Relaxed structures: ZrTa3C4

In ZrTa3C4, every Zr atom was replaced by Ti or Hf. Each began in the structure of ZrTa3C4, and the atoms and the lattice relaxed within its symmetry.

TiTa3C4 (Pmmm), relaxed in PBE (Quantum ESPRESSO):
{"group": "Pmmm", "cell": {"a": 3.144, "b": 4.438, "c": 6.285}, "sites": [["C", "1b", 0.5, 0, 0], ["C", "1d", 0.5, 0, 0.5], ["C", "2r", 0, 0.5, 0.2532], ["Ta", "1f", 0.5, 0.5, 0], ["Ta", "2q", 0, 0, 0.2544], ["Ti", "1h", 0.5, 0.5, 0.5]]}

TiTa3C4 (Pmmm), held on the lattice of ZrTa3C4, relaxed in PBE (Quantum ESPRESSO):
{"group": "Pmmm", "cell": {"a": 3.198, "b": 4.521, "c": 6.41}, "sites": [["C", "1b", 0.5, 0, 0], ["C", "1d", 0.5, 0, 0.5], ["C", "2r", 0, 0.5, 0.2514], ["Ta", "1f", 0.5, 0.5, 0], ["Ta", "2q", 0, 0, 0.2553], ["Ti", "1h", 0.5, 0.5, 0.5]]}
